Orthorhombic CuSb2Au from first principles

This crystal was modelled from AgIn2Sn (Cmmm; itself made from In by substitution) by replacing Sn by Au, then replacing In by Sb, then replacing Ag by Cu.

How was it computed?
We optimised the atoms and lattice with plane-wave LDA in VASP, keeping the symmetry.

Computing times, on virtual CPUs of a shared server
Method | k-points | One run
LDA (VASP) | 14×14×4 | 2.8 min on 1 CPU
MS2 (VASP) | 14×14×4 | 11 min on 2 CPUs
One run is the wall time to compute the 4-atom cell from scratch, at fixed geometry with those k-points, plus any analysis of its bands, orbitals and charges, which differs between methods.

A machine-learned potential finds that this structure, once disturbed, distorts and gains at least 239 meV per atom. The density of states is a broadened average over interpolated bands, and can be 20% or more from the value at the Fermi level itself. The Fermi velocity is from interpolated bands, which at times puts it 10 to 20% too low. The k-mesh alone can make changes of about 3% in the density of states, so its trend here is hardly resolved.

What does the calculation predict?
Formation energy (eV/atom): LDA gives 0.328
Volume per atom (Å³): LDA gives 20.34
Density of states at E_F (states/eV per atom): LDA gives 0.39
Highest phonon at Γ (cm⁻¹): LDA gives 168
Mean Fermi velocity (10⁵ m/s): LDA gives 11.8

It has no band gap in LDA. Local-orbital PBE in the program CP2K disagrees on the volume per atom, giving 22.52 Å³. The machine-learned potential SevenNet-l3i5 has no result, as it relaxes the parent to another structure.

What is known of its stability?
At 0 K, LDA finds it unstable, with imaginary vibration at the zone centre (down to 32i cm⁻¹). In LDA it is unstable against its elements.

Where are the atoms?
data_CuSb2Au
_symmetry_space_group_name_H-M 'Cmmm'
_symmetry_Int_Tables_number 65
_cell_length_a 3.066
_cell_length_b 5.644
_cell_length_c 9.402
_cell_angle_alpha 90
_cell_angle_beta 90
_cell_angle_gamma 90
loop_
_atom_site_label
_atom_site_fract_x
_atom_site_fract_y
_atom_site_fract_z
Cu1 0 0 0.5
Sb1 0 0.5 0.2669
Au1 0 0 0